Relaxed structures: Mg3Sb2

In strained Mg3Sb2, one Mg atom in 27 (6-fold site) was replaced by Cu, Ag or In. All runs used one cell of 45 atoms, in which the atoms and the lattice normal to the strained plane relaxed.

Cu substituting for Mg (6-fold site) in Mg3Sb2 (P-3m1), under -1.5% of biaxial strain in the (0001) plane, 1 in 27, relaxed in PBEsol:
{"group": "R3m", "cell": {"a": 13.451, "c": 21.674}, "sites": [["Cu", "3a", 0, 0, 0.0737], ["Mg", "3a", 0, 0, 0.3291], ["Mg", "3a", 0, 0, 0.6663], ["Mg", "9b", 0.1071, 0.5536, 0.4575], ["Mg", "9b", 0.1076, 0.5538, 0.123], ["Mg", "9b", 0.1079, 0.5539, 0.786], ["Mg", "9b", 0.2166, 0.1083, 0.879], ["Mg", "9b", 0.2204, 0.1102, 0.5422], ["Mg", "9b", 0.2217, 0.1109, 0.2051], ["Mg", "18c", 0.0032, 0.3359, 0.9968], ["Sb", "9b", 0.1053, 0.5527, 0.5911], ["Sb", "9b", 0.1102, 0.5551, 0.258], ["Sb", "9b", 0.1111, 0.2221, 0.2553], ["Sb", "9b", 0.2184, 0.1092, 0.4063], ["Sb", "9b", 0.2201, 0.1101, 0.7408], ["Sb", "9b", 0.2214, 0.1107, 0.0683]]}

Ag substituting for Mg (6-fold site) in Mg3Sb2 (P-3m1), under -1.5% of biaxial strain in the (0001) plane, 1 in 27, spin-polarized, relaxed in PBEsol:
{"group": "R-3m", "cell": {"a": 13.451, "c": 21.58}, "sites": [["Ag", "3a", 0, 0, 0], ["Mg", "6c", 0, 0, 0.3332], ["Mg", "18f", 0, 0.3339, 0], ["Mg", "18h", 0.1107, 0.2215, 0.1219], ["Mg", "18h", 0.1108, 0.5554, 0.1231], ["Mg", "18h", 0.111, 0.5555, 0.4575], ["Sb", "18h", 0.1109, 0.2218, 0.2587], ["Sb", "18h", 0.1109, 0.2218, 0.9271], ["Sb", "18h", 0.111, 0.2219, 0.5922]]}

In substituting for Mg (6-fold site) in Mg3Sb2 (P-3m1), under -1.5% of biaxial strain in the (0001) plane, 1 in 27, relaxed in PBEsol:
{"group": "R-3m", "cell": {"a": 13.451, "c": 21.811}, "sites": [["In", "3a", 0, 0, 0], ["Mg", "6c", 0, 0, 0.3337], ["Mg", "18f", 0, 0.3329, 0], ["Mg", "18h", 0.1099, 0.2198, 0.7901], ["Mg", "18h", 0.1106, 0.5553, 0.7904], ["Mg", "18h", 0.1111, 0.2221, 0.4566], ["Sb", "18h", 0.1092, 0.5546, 0.5906], ["Sb", "18h", 0.1105, 0.5553, 0.9259], ["Sb", "18h", 0.111, 0.5555, 0.2585]]}
